Computed properties of Zr2PdSe6 (C2/m)

The starting structure is a calculated one from the Alexandria database (agm002185572).

How was it computed?
VASP relaxed the cell in r2SCAN, with PBE PAW potentials (Se, Zr_sv, Pd), a 450 eV cutoff, Gaussian smearing of 0.1 eV. A copy was also relaxed with PBEsol (VASP) and the machine-learned potential PET-OMAD-S.

Computing times, on virtual CPUs of a shared Intel Xeon server
Method | k-points | One run
r2SCAN (VASP) | 8×8×8 | not given
r2SCAN (GPAW) | 8×8×8 | 38 min on 8 CPUs
PBEsol (VASP) | 8×8×8 | not given
HSE06 (VASP) | 5×5×5 | not given
PET-OMAD-S | n/a | under 1 s on 1 CPU
One run is the wall time to compute the 9-atom cell from scratch, at fixed geometry with those k-points, plus any analysis of its bands, orbitals and charges, which differs between methods.

The density of states is a broadened average over interpolated bands, and can be 20% or more from the value at the Fermi level itself.

What does the calculation predict?
Property | r2SCAN | PBEsol | PET-OMAD-S
Formation energy (eV/atom) | −1.023 | −0.930 | −0.939
Volume per atom (Å³) | 21.93 | 20.89 | 20.99
Density of states at E_F (states/eV per atom) | 0.33 | 0.30 | n/a

It has no band gap in r2SCAN, and the states at the Fermi level are mainly Se p.

What is known of its stability?
At 0 K, PET-OMAD-S finds a vibration that is very soft or unstable.

Where are the atoms?
The crystal is monoclinic (C2/m). Its primitive cell in fractional coordinates:
a, b, c = 3.738, 5.541, 10.447 Å; α, β, γ = 77.31°, 100.3°, 109.71°
Se 0.9917 0.2184 0.7651
Se 0.0083 0.7816 0.2349
Se 0.7601 0.6387 0.8815
Se 0.2399 0.3613 0.1185
Se 0.6315 0.7408 0.5222
Se 0.3685 0.2592 0.4778
Zr 0.7141 0.1388 0.2895
Zr 0.2859 0.8612 0.7105
Pd 0 0 0